Relaxed structures: GeSi11

In GeSi11, one Ge atom in 4 was replaced by N, Al or In. All runs used one cell of 48 atoms, in which the atoms and the lattice relaxed.

GeSi11 (R3), relaxed in vdW-DF3-opt2 (Quantum ESPRESSO):
{"group": "R3", "cell": {"a": 6.677, "c": 19.146}, "sites": [["Ge", "3a", 0, 0, 0.0212], ["Si", "3a", 0, 0, 0.1471], ["Si", "3a", 0, 0, 0.3538], ["Si", "3a", 0, 0, 0.4782], ["Si", "3a", 0, 0, 0.6882], ["Si", "3a", 0, 0, 0.8128], ["Si", "9b", 0, 0.3323, 0.521], ["Si", "9b", 0.0048, 0.3342, 0.3119]]}

GeSi11 (R3), relaxed in HSE12 (our DFT code):
{"group": "R3", "cell": {"a": 6.647, "c": 19.03}, "sites": [["Ge", "3a", 0, 0, 0.0211], ["Si", "3a", 0, 0, 0.1473], ["Si", "3a", 0, 0, 0.3538], ["Si", "3a", 0, 0, 0.4783], ["Si", "3a", 0, 0, 0.6882], ["Si", "3a", 0, 0, 0.8129], ["Si", "9b", 0.0011, 0.3344, 0.1876], ["Si", "9b", 0.0051, 0.3342, 0.3119]]}

GeSi11 (R3), relaxed in HSE06 (our DFT code):
{"group": "R3", "cell": {"a": 6.656, "c": 19.054}, "sites": [["Ge", "3a", 0, 0, 0.0211], ["Si", "3a", 0, 0, 0.1473], ["Si", "3a", 0, 0, 0.3538], ["Si", "3a", 0, 0, 0.4783], ["Si", "3a", 0, 0, 0.6882], ["Si", "3a", 0, 0, 0.8129], ["Si", "9b", 0.0012, 0.3344, 0.1876], ["Si", "9b", 0.0053, 0.3342, 0.3119]]}

N substituting for Ge in GeSi11 (R3), 1 in 4, spin-polarized, relaxed in r2SCAN (our DFT code):
{"group": "R3", "cell": {"a": 13.183, "c": 18.888}, "sites": [["Ge", "9b", 0.0001, 0.5024, 0.0215], ["N", "3a", 0, 0, 0.0211], ["Si", "3a", 0, 0, 0.1291], ["Si", "3a", 0, 0, 0.3533], ["Si", "3a", 0, 0, 0.4784], ["Si", "3a", 0, 0, 0.686], ["Si", "3a", 0, 0, 0.8101], ["Si", "9b", 0.0009, 0.8334, 0.5207], ["Si", "9b", 0.001, 0.3334, 0.188], ["Si", "9b", 0.001, 0.3333, 0.6459], ["Si", "9b", 0.0029, 0.5015, 0.4807], ["Si", "9b", 0.0064, 0.8338, 0.6449], ["Si", "9b", 0.0084, 0.5032, 0.6867], ["Si", "9b", 0.1429, 0.1428, 0.9857], ["Si", "9b", 0.1622, 0.162, 0.8594], ["Si", "9b", 0.1642, 0.1634, 0.1826], ["Si", "9b", 0.1664, 0.8325, 0.1447], ["Si", "9b", 0.1674, 0.8316, 0.4819], ["Si", "9b", 0.1691, 0.6727, 0.9756], ["Si", "9b", 0.1706, 0.3422, 0.6891]]}

N substituting for Ge in GeSi11 (R3), 1 in 4, spin-polarized, relaxed in PBEsol (our DFT code):
{"group": "R3", "cell": {"a": 13.156, "c": 18.83}, "sites": [["Ge", "9b", 0.0002, 0.5027, 0.0215], ["N", "3a", 0, 0, 0.0214], ["Si", "3a", 0, 0, 0.1281], ["Si", "3a", 0, 0, 0.3532], ["Si", "3a", 0, 0, 0.4783], ["Si", "3a", 0, 0, 0.6857], ["Si", "3a", 0, 0, 0.8099], ["Si", "9b", 0.0002, 0.3345, 0.3126], ["Si", "9b", 0.001, 0.8334, 0.5207], ["Si", "9b", 0.0011, 0.3334, 0.1879], ["Si", "9b", 0.0034, 0.5019, 0.481], ["Si", "9b", 0.007, 0.8338, 0.6449], ["Si", "9b", 0.0088, 0.5035, 0.6863], ["Si", "9b", 0.1419, 0.1417, 0.9864], ["Si", "9b", 0.1619, 0.1616, 0.8601], ["Si", "9b", 0.1639, 0.1632, 0.1821], ["Si", "9b", 0.1664, 0.8323, 0.1444], ["Si", "9b", 0.1675, 0.8313, 0.4821], ["Si", "9b", 0.1692, 0.673, 0.9752], ["Si", "9b", 0.171, 0.3428, 0.6893]]}

Al substituting for Ge in GeSi11 (R3), 1 in 4, relaxed in r2SCAN (our DFT code):
{"group": "R3", "cell": {"a": 13.325, "c": 19.1}, "sites": [["Al", "3a", 0, 0, 0.021], ["Ge", "9b", 0.1663, 0.3334, 0.3544], ["Si", "3a", 0, 0, 0.1482], ["Si", "3a", 0, 0, 0.3541], ["Si", "3a", 0, 0, 0.4784], ["Si", "3a", 0, 0, 0.6887], ["Si", "3a", 0, 0, 0.8131], ["Si", "9b", 0, 0.4999, 0.1469], ["Si", "9b", 0.0004, 0.5009, 0.3534], ["Si", "9b", 0.0004, 0.8291, 0.9775], ["Si", "9b", 0.0006, 0.5005, 0.8129], ["Si", "9b", 0.0007, 0.3308, 0.9785], ["Si", "9b", 0.0008, 0.8324, 0.8542], ["Si", "9b", 0.0008, 0.3333, 0.8542], ["Si", "9b", 0.0016, 0.8362, 0.6453], ["Si", "9b", 0.1659, 0.8322, 0.0215], ["Si", "9b", 0.1664, 0.1661, 0.5211], ["Si", "9b", 0.1665, 0.1659, 0.1887], ["Si", "9b", 0.1667, 0.1647, 0.3125], ["Si", "9b", 0.1667, 0.8326, 0.8111]]}

Al substituting for Ge in GeSi11 (R3), 1 in 4, relaxed in PBEsol (our DFT code):
{"group": "R3", "cell": {"a": 13.299, "c": 19.051}, "sites": [["Al", "3a", 0, 0, 0.021], ["Ge", "9b", 0.1662, 0.3334, 0.3544], ["Si", "3a", 0, 0, 0.1483], ["Si", "3a", 0, 0, 0.3539], ["Si", "3a", 0, 0, 0.4783], ["Si", "3a", 0, 0, 0.6889], ["Si", "3a", 0, 0, 0.8133], ["Si", "9b", 0, 0.4999, 0.1471], ["Si", "9b", 0.0004, 0.5009, 0.3532], ["Si", "9b", 0.0005, 0.8291, 0.9775], ["Si", "9b", 0.0007, 0.5006, 0.813], ["Si", "9b", 0.0008, 0.3307, 0.9785], ["Si", "9b", 0.001, 0.8325, 0.8541], ["Si", "9b", 0.001, 0.3334, 0.8542], ["Si", "9b", 0.0016, 0.8364, 0.6453], ["Si", "9b", 0.1659, 0.8322, 0.0217], ["Si", "9b", 0.1663, 0.1661, 0.5211], ["Si", "9b", 0.1666, 0.1659, 0.1887], ["Si", "9b", 0.1667, 0.8326, 0.8109], ["Si", "9b", 0.1668, 0.1646, 0.3125]]}

Al substituting for Ge in GeSi11 (R3), 1 in 4, relaxed in HSE06 (our DFT code):
{"group": "R3", "cell": {"a": 13.313, "c": 19.098}, "sites": [["Al", "3a", 0, 0, 0.0212], ["Ge", "9b", 0.1662, 0.3333, 0.3545], ["Si", "3a", 0, 0, 0.1481], ["Si", "3a", 0, 0, 0.3542], ["Si", "3a", 0, 0, 0.4782], ["Si", "3a", 0, 0, 0.6889], ["Si", "3a", 0, 0, 0.8132], ["Si", "9b", 0.0002, 0.5008, 0.3533], ["Si", "9b", 0.0006, 0.8292, 0.9773], ["Si", "9b", 0.0008, 0.3307, 0.9783], ["Si", "9b", 0.0008, 0.5006, 0.8129], ["Si", "9b", 0.001, 0.8324, 0.8541], ["Si", "9b", 0.001, 0.3334, 0.8543], ["Si", "9b", 0.0018, 0.8364, 0.6452], ["Si", "9b", 0.1658, 0.8324, 0.0218], ["Si", "9b", 0.1664, 0.1661, 0.5212], ["Si", "9b", 0.1665, 0.3333, 0.4803], ["Si", "9b", 0.1665, 0.1658, 0.1889], ["Si", "9b", 0.1667, 0.8325, 0.8108], ["Si", "9b", 0.167, 0.1646, 0.3124]]}

In substituting for Ge in GeSi11 (R3), 1 in 4, relaxed in r2SCAN (our DFT code):
{"group": "R3", "cell": {"a": 13.353, "c": 19.141}, "sites": [["Ge", "9b", 0.166, 0.3335, 0.3544], ["In", "3a", 0, 0, 0.0213], ["Si", "3a", 0, 0, 0.1533], ["Si", "3a", 0, 0, 0.3542], ["Si", "3a", 0, 0, 0.4784], ["Si", "3a", 0, 0, 0.6891], ["Si", "3a", 0, 0, 0.8135], ["Si", "9b", 0.0001, 0.3343, 0.5207], ["Si", "9b", 0.0005, 0.8221, 0.9757], ["Si", "9b", 0.0005, 0.5, 0.1467], ["Si", "9b", 0.0007, 0.5005, 0.8131], ["Si", "9b", 0.0008, 0.8315, 0.8532], ["Si", "9b", 0.0009, 0.3307, 0.9783], ["Si", "9b", 0.0009, 0.8367, 0.6454], ["Si", "9b", 0.002, 0.5015, 0.3531], ["Si", "9b", 0.1662, 0.1648, 0.3131], ["Si", "9b", 0.1662, 0.1659, 0.5212], ["Si", "9b", 0.1665, 0.6672, 0.8563], ["Si", "9b", 0.1667, 0.8315, 0.0218], ["Si", "9b", 0.167, 0.8325, 0.8107]]}

In substituting for Ge in GeSi11 (R3), 1 in 4, relaxed in PBEsol (our DFT code):
{"group": "R3", "cell": {"a": 13.326, "c": 19.089}, "sites": [["Ge", "9b", 0.166, 0.3336, 0.3544], ["In", "3a", 0, 0, 0.0214], ["Si", "3a", 0, 0, 0.1534], ["Si", "3a", 0, 0, 0.354], ["Si", "3a", 0, 0, 0.4782], ["Si", "3a", 0, 0, 0.6893], ["Si", "3a", 0, 0, 0.8137], ["Si", "9b", 0.0001, 0.3344, 0.5207], ["Si", "9b", 0.0005, 0.5, 0.1468], ["Si", "9b", 0.0006, 0.8224, 0.9757], ["Si", "9b", 0.0008, 0.5005, 0.8132], ["Si", "9b", 0.001, 0.8368, 0.6453], ["Si", "9b", 0.001, 0.3306, 0.9782], ["Si", "9b", 0.001, 0.8317, 0.853], ["Si", "9b", 0.002, 0.5015, 0.3529], ["Si", "9b", 0.1663, 0.1659, 0.5211], ["Si", "9b", 0.1663, 0.1648, 0.3132], ["Si", "9b", 0.1664, 0.6674, 0.8563], ["Si", "9b", 0.1667, 0.8316, 0.022], ["Si", "9b", 0.1671, 0.8325, 0.8105]]}

In substituting for Ge in GeSi11 (R3), 1 in 4, relaxed in vdW-DF3-opt2 (Quantum ESPRESSO):
{"group": "R3", "cell": {"a": 13.394, "c": 19.208}, "sites": [["Ge", "9b", 0.1659, 0.3335, 0.3544], ["In", "3a", 0, 0, 0.0214], ["Si", "3a", 0, 0, 0.1533], ["Si", "3a", 0, 0, 0.3541], ["Si", "3a", 0, 0, 0.4783], ["Si", "3a", 0, 0, 0.6893], ["Si", "3a", 0, 0, 0.8137], ["Si", "9b", 0.0001, 0.3344, 0.5207], ["Si", "9b", 0.0005, 0.5, 0.1466], ["Si", "9b", 0.0006, 0.8223, 0.9757], ["Si", "9b", 0.0007, 0.8366, 0.6454], ["Si", "9b", 0.0008, 0.5005, 0.8132], ["Si", "9b", 0.001, 0.8316, 0.8531], ["Si", "9b", 0.001, 0.3308, 0.9782], ["Si", "9b", 0.0021, 0.5016, 0.353], ["Si", "9b", 0.1662, 0.1649, 0.3132], ["Si", "9b", 0.1663, 0.1659, 0.5212], ["Si", "9b", 0.1665, 0.6673, 0.8564], ["Si", "9b", 0.1667, 0.8315, 0.022], ["Si", "9b", 0.1671, 0.8324, 0.8105]]}

In substituting for Ge in GeSi11 (R3), 1 in 4, relaxed in HSE06 (our DFT code):
{"group": "R3", "cell": {"a": 13.341, "c": 19.14}, "sites": [["Ge", "9b", 0.1658, 0.3335, 0.3545], ["In", "3a", 0, 0, 0.0216], ["Si", "3a", 0, 0, 0.1533], ["Si", "3a", 0, 0, 0.3542], ["Si", "3a", 0, 0, 0.4782], ["Si", "3a", 0, 0, 0.6893], ["Si", "3a", 0, 0, 0.8136], ["Si", "9b", 0.0001, 0.3345, 0.5208], ["Si", "9b", 0.0005, 0.4999, 0.1467], ["Si", "9b", 0.0007, 0.8222, 0.9753], ["Si", "9b", 0.0009, 0.5006, 0.8132], ["Si", "9b", 0.001, 0.3306, 0.9781], ["Si", "9b", 0.0011, 0.8315, 0.853], ["Si", "9b", 0.0011, 0.8368, 0.6452], ["Si", "9b", 0.0017, 0.5014, 0.353], ["Si", "9b", 0.1663, 0.1659, 0.5212], ["Si", "9b", 0.1666, 0.1647, 0.3131], ["Si", "9b", 0.1666, 0.6675, 0.8565], ["Si", "9b", 0.1666, 0.8318, 0.0222], ["Si", "9b", 0.1671, 0.8323, 0.8103]]}
